Relaxed structures: AlPO4

In AlPO4, every P atom was replaced by As or Sb. Each began in the structure of AlPO4, and the atoms and the lattice relaxed within its symmetry.

AlPO4 (Cmcm), relaxed in r2SCAN+D4 (VASP):
{"group": "Cmcm", "cell": {"a": 5.093, "b": 7.533, "c": 5.95}, "sites": [["Al", "4a", 0, 0, 0], ["O", "8f", 0, 0.2374, 0.5404], ["O", "8g", 0.2495, 0.47, 0.75], ["P", "4c", 0, 0.3481, 0.75]]}

AlAsO4 (Cmcm), relaxed in r2SCAN+D4 (VASP):
{"group": "Cmcm", "cell": {"a": 5.298, "b": 7.853, "c": 5.969}, "sites": [["Al", "4a", 0, 0, 0], ["As", "4c", 0, 0.3477, 0.75], ["O", "8f", 0, 0.2315, 0.5175], ["O", "8g", 0.24, 0.0187, 0.25]]}

AlAsO4 (Cmcm), relaxed in LDA (CP2K):
{"group": "Cmcm", "cell": {"a": 5.262, "b": 7.787, "c": 5.943}, "sites": [["Al", "4a", 0, 0, 0], ["As", "4c", 0, 0.3467, 0.75], ["O", "8f", 0, 0.2331, 0.5144], ["O", "8g", 0.239, 0.0166, 0.25]]}

AlSbO4 (Cmcm), relaxed in r2SCAN (our DFT code):
{"group": "Cmcm", "cell": {"a": 5.411, "b": 8.629, "c": 5.933}, "sites": [["Al", "4a", 0, 0, 0], ["O", "8f", 0, 0.2123, 0.0015], ["O", "8g", 0.2374, 0.0108, 0.25], ["Sb", "4c", 0, 0.3391, 0.75]]}

AlAsO4 (Cmcm), held on the lattice of AlPO4, relaxed in r2SCAN (our DFT code):
{"group": "Cmcm", "cell": {"a": 5.109, "b": 7.568, "c": 5.994}, "sites": [["Al", "4a", 0, 0, 0], ["As", "4c", 0, 0.3495, 0.75], ["O", "8f", 0, 0.238, 0.5143], ["O", "8g", 0.2377, 0.0125, 0.25]]}

AlAsO4 (Cmcm), held on the lattice of AlPO4, relaxed in PBEsol (Quantum ESPRESSO):
{"group": "Cmcm", "cell": {"a": 5.118, "b": 7.594, "c": 6.015}, "sites": [["Al", "4a", 0, 0, 0], ["As", "4c", 0, 0.3487, 0.75], ["O", "8f", 0, 0.239, 0.508], ["O", "8g", 0.2361, 0.0088, 0.25]]}
